Relaxed structures: In2B3N5

Hydrostatic pressure was applied to In2B3N5. The atoms and the lattice relaxed at each pressure.

In2B3N5 (Fmm2), unstable to distortion according to a learned potential, relaxed in vdW-DF-cx (SIESTA):
{"group": "Fmm2", "cell": {"a": 6.112, "b": 14.352, "c": 5.15}, "sites": [["B", "4a", 0, 0, 0.1724], ["B", "8c", 0, 0.1982, 0.2135], ["In", "8c", 0, 0.1156, 0.6897], ["N", "4a", 0, 0, 0.9007], ["N", "8c", 0, 0.0969, 0.2939], ["N", "8c", 0, 0.2299, 0.933]]}

In2B3N5 (Fmm2), at 0.5 GPa, relaxed in rev-vdW-DF2 (VASP):
{"group": "Fmm2", "cell": {"a": 6.233, "b": 14.247, "c": 5.135}, "sites": [["B", "4a", 0, 0, 0.1711], ["B", "8c", 0, 0.1979, 0.2142], ["In", "8c", 0, 0.1158, 0.6887], ["N", "4a", 0, 0, 0.9012], ["N", "8c", 0, 0.0967, 0.2932], ["N", "8c", 0, 0.2303, 0.9346]]}

In2B3N5 (Fmm2), at 0.5 GPa, relaxed in vdW-DF-cx (SIESTA):
{"group": "Fmm2", "cell": {"a": 6.05, "b": 14.349, "c": 5.147}, "sites": [["B", "4a", 0, 0, 0.1724], ["B", "8c", 0, 0.1982, 0.2135], ["In", "8c", 0, 0.1156, 0.6898], ["N", "4a", 0, 0, 0.9008], ["N", "8c", 0, 0.0969, 0.2938], ["N", "8c", 0, 0.2299, 0.9331]]}

In2B3N5 (Fmm2), at 1 GPa, relaxed in rev-vdW-DF2 (VASP):
{"group": "Fmm2", "cell": {"a": 6.172, "b": 14.243, "c": 5.131}, "sites": [["B", "4a", 0, 0, 0.171], ["B", "8c", 0, 0.198, 0.2142], ["In", "8c", 0, 0.1158, 0.6887], ["N", "4a", 0, 0, 0.9013], ["N", "8c", 0, 0.0967, 0.2931], ["N", "8c", 0, 0.2303, 0.9347]]}

In2B3N5 (Fmm2), at 1 GPa, relaxed in vdW-DF-cx (SIESTA):
{"group": "Fmm2", "cell": {"a": 6.002, "b": 14.345, "c": 5.143}, "sites": [["B", "4a", 0, 0, 0.1723], ["B", "8c", 0, 0.1983, 0.2135], ["In", "8c", 0, 0.1156, 0.6898], ["N", "4a", 0, 0, 0.9008], ["N", "8c", 0, 0.0969, 0.2937], ["N", "8c", 0, 0.2299, 0.9331]]}

In2B3N5 (Fmm2), at 1.5 GPa, relaxed in rev-vdW-DF2 (VASP):
{"group": "Fmm2", "cell": {"a": 6.118, "b": 14.239, "c": 5.128}, "sites": [["B", "4a", 0, 0, 0.171], ["B", "8c", 0, 0.198, 0.2141], ["In", "8c", 0, 0.1158, 0.6888], ["N", "4a", 0, 0, 0.9013], ["N", "8c", 0, 0.0968, 0.293], ["N", "8c", 0, 0.2303, 0.9347]]}

In2B3N5 (Fmm2), at 1.5 GPa, relaxed in vdW-DF-cx (SIESTA):
{"group": "Fmm2", "cell": {"a": 5.952, "b": 14.342, "c": 5.14}, "sites": [["B", "4a", 0, 0, 0.1723], ["B", "8c", 0, 0.1984, 0.2135], ["In", "8c", 0, 0.1156, 0.6898], ["N", "4a", 0, 0, 0.9008], ["N", "8c", 0, 0.097, 0.2936], ["N", "8c", 0, 0.2299, 0.9332]]}
